Relaxed structures: HfTeSe

Hydrostatic pressure was applied to HfTeSe. The atoms and the lattice relaxed at each pressure.

HfTeSe (C2/m), relaxed in rev-vdW-DF2 (VASP):
{"group": "C2/m", "cell": {"a": 14.422, "b": 3.836, "c": 6.633, "beta": 115.37}, "sites": [["Hf", "4i", 0.25, 0, 0.2593], ["Se", "4i", 0.1317, 0.5, 0.3023], ["Te", "4i", 0.1107, 0, 0.79]]}

HfTeSe (C2/m), relaxed in SCAN+rVV10 (VASP):
{"group": "C2/m", "cell": {"a": 14.54, "b": 3.853, "c": 6.653, "beta": 115.23}, "sites": [["Hf", "4i", 0.2497, 0.5, 0.7402], ["Se", "4i", 0.1358, 0.5, 0.3055], ["Te", "4i", 0.1142, 0, 0.7935]]}

HfTeSe (C2/m), relaxed in HSE06+D3(BJ) (our DFT code):
{"group": "C2/m", "cell": {"a": 13.993, "b": 3.812, "c": 6.568, "beta": 116.13}, "sites": [["Hf", "4i", 0.2496, 0.5, 0.741], ["Se", "4i", 0.1282, 0.5, 0.298], ["Te", "4i", 0.1071, 0, 0.7857]]}

HfTeSe (C2/m), relaxed in LDA (SIESTA):
{"group": "C2/m", "cell": {"a": 14.038, "b": 3.763, "c": 6.529, "beta": 116.05}, "sites": [["Hf", "4i", 0.2495, 0, 0.2589], ["Se", "4i", 0.1276, 0.5, 0.2981], ["Te", "4i", 0.1077, 0, 0.7854]]}

HfTeSe (C2/m), at 2 GPa, relaxed in r2SCAN+D3(BJ) (our DFT code):
{"group": "C2/m", "cell": {"a": 14.09, "b": 3.823, "c": 6.602, "beta": 116.1}, "sites": [["Hf", "4i", 0.2498, 0.5, 0.7408], ["Se", "4i", 0.1297, 0.5, 0.2995], ["Te", "4i", 0.1087, 0, 0.7873]]}

HfTeSe (C2/m), at 2 GPa, relaxed in rVV10 (our DFT code):
{"group": "C2/m", "cell": {"a": 14.186, "b": 3.854, "c": 6.663, "beta": 116.17}, "sites": [["Hf", "4i", 0.2498, 0.5, 0.7405], ["Se", "4i", 0.1276, 0.5, 0.2973], ["Te", "4i", 0.1069, 0, 0.786]]}

HfTeSe (C2/m), at 2 GPa, relaxed in SCAN+rVV10 (VASP):
{"group": "C2/m", "cell": {"a": 14.097, "b": 3.799, "c": 6.575, "beta": 116.02}, "sites": [["Hf", "4i", 0.2498, 0, 0.2595], ["Se", "4i", 0.1299, 0.5, 0.2997], ["Te", "4i", 0.1089, 0, 0.7872]]}

HfTeSe (C2/m), at 2 GPa, relaxed in HSE06+D3(BJ) (our DFT code):
{"group": "C2/m", "cell": {"a": 13.735, "b": 3.762, "c": 6.486, "beta": 116.47}, "sites": [["Hf", "4i", 0.2496, 0.5, 0.7409], ["Se", "4i", 0.1242, 0.5, 0.2935], ["Te", "4i", 0.1038, 0, 0.7821]]}

HfTeSe (C2/m), at 2 GPa, relaxed in LDA (SIESTA):
{"group": "C2/m", "cell": {"a": 13.785, "b": 3.718, "c": 6.454, "beta": 116.47}, "sites": [["Hf", "4i", 0.2496, 0, 0.2593], ["Se", "4i", 0.1234, 0.5, 0.2931], ["Te", "4i", 0.1045, 0, 0.7815]]}

HfTeSe (C2/m), at 4 GPa, relaxed in r2SCAN+D3(BJ) (our DFT code):
{"group": "C2/m", "cell": {"a": 13.848, "b": 3.779, "c": 6.531, "beta": 116.47}, "sites": [["Hf", "4i", 0.2498, 0.5, 0.7407], ["Se", "4i", 0.1262, 0.5, 0.2953], ["Te", "4i", 0.1056, 0, 0.7838]]}

HfTeSe (C2/m), at 4 GPa, relaxed in rVV10 (our DFT code):
{"group": "C2/m", "cell": {"a": 13.977, "b": 3.805, "c": 6.586, "beta": 116.49}, "sites": [["Hf", "4i", 0.2498, 0.5, 0.7403], ["Se", "4i", 0.1242, 0.5, 0.2932], ["Te", "4i", 0.1042, 0, 0.7828]]}

HfTeSe (C2/m), at 4 GPa, relaxed in SCAN+rVV10 (VASP):
{"group": "C2/m", "cell": {"a": 13.875, "b": 3.749, "c": 6.504, "beta": 116.55}, "sites": [["Hf", "4i", 0.2499, 0, 0.26], ["Se", "4i", 0.126, 0.5, 0.2944], ["Te", "4i", 0.1058, 0, 0.783]]}

HfTeSe (C2/m), at 4 GPa, relaxed in HSE06+D3(BJ) (our DFT code):
{"group": "C2/m", "cell": {"a": 13.562, "b": 3.719, "c": 6.414, "beta": 116.68}, "sites": [["Hf", "4i", 0.2497, 0.5, 0.7408], ["Se", "4i", 0.1213, 0.5, 0.29], ["Te", "4i", 0.1015, 0, 0.7793]]}

HfTeSe (C2/m), at 4 GPa, relaxed in LDA (SIESTA):
{"group": "C2/m", "cell": {"a": 13.627, "b": 3.678, "c": 6.385, "beta": 116.67}, "sites": [["Hf", "4i", 0.2497, 0, 0.2596], ["Se", "4i", 0.1204, 0.5, 0.2894], ["Te", "4i", 0.1023, 0, 0.7789]]}

HfTeSe (C2/m), at 6 GPa, relaxed in r2SCAN+D3(BJ) (our DFT code):
{"group": "C2/m", "cell": {"a": 13.681, "b": 3.738, "c": 6.466, "beta": 116.74}, "sites": [["Hf", "4i", 0.2498, 0.5, 0.7405], ["Se", "4i", 0.1233, 0.5, 0.2918], ["Te", "4i", 0.1034, 0, 0.7809]]}

HfTeSe (C2/m), at 6 GPa, relaxed in rVV10 (our DFT code):
{"group": "C2/m", "cell": {"a": 13.827, "b": 3.763, "c": 6.517, "beta": 116.7}, "sites": [["Hf", "4i", 0.2498, 0.5, 0.7401], ["Se", "4i", 0.1215, 0.5, 0.2898], ["Te", "4i", 0.1022, 0, 0.7802]]}

HfTeSe (C2/m), at 6 GPa, relaxed in rev-vdW-DF2 (VASP):
{"group": "C2/m", "cell": {"a": 13.7, "b": 3.693, "c": 6.405, "beta": 116.67}, "sites": [["Hf", "4i", 0.2499, 0.5, 0.7398], ["Se", "4i", 0.1199, 0.5, 0.2879], ["Te", "4i", 0.1011, 0, 0.778]]}

HfTeSe (C2/m), at 6 GPa, relaxed in SCAN+rVV10 (VASP):
{"group": "C2/m", "cell": {"a": 13.715, "b": 3.706, "c": 6.438, "beta": 116.94}, "sites": [["Hf", "4i", 0.2498, 0, 0.26], ["Se", "4i", 0.1229, 0.5, 0.2901], ["Te", "4i", 0.1034, 0, 0.779]]}

HfTeSe (C2/m), at 6 GPa, relaxed in HSE06+D3(BJ) (our DFT code):
{"group": "C2/m", "cell": {"a": 13.44, "b": 3.674, "c": 6.348, "beta": 116.81}, "sites": [["Hf", "4i", 0.2497, 0.5, 0.7406], ["Se", "4i", 0.1187, 0.5, 0.287], ["Te", "4i", 0.0997, 0, 0.7772]]}

HfTeSe (C2/m), at 6 GPa, relaxed in LDA (SIESTA):
{"group": "C2/m", "cell": {"a": 13.521, "b": 3.64, "c": 6.323, "beta": 116.84}, "sites": [["Hf", "4i", 0.2499, 0, 0.26], ["Se", "4i", 0.1181, 0.5, 0.286], ["Te", "4i", 0.1008, 0, 0.7767]]}
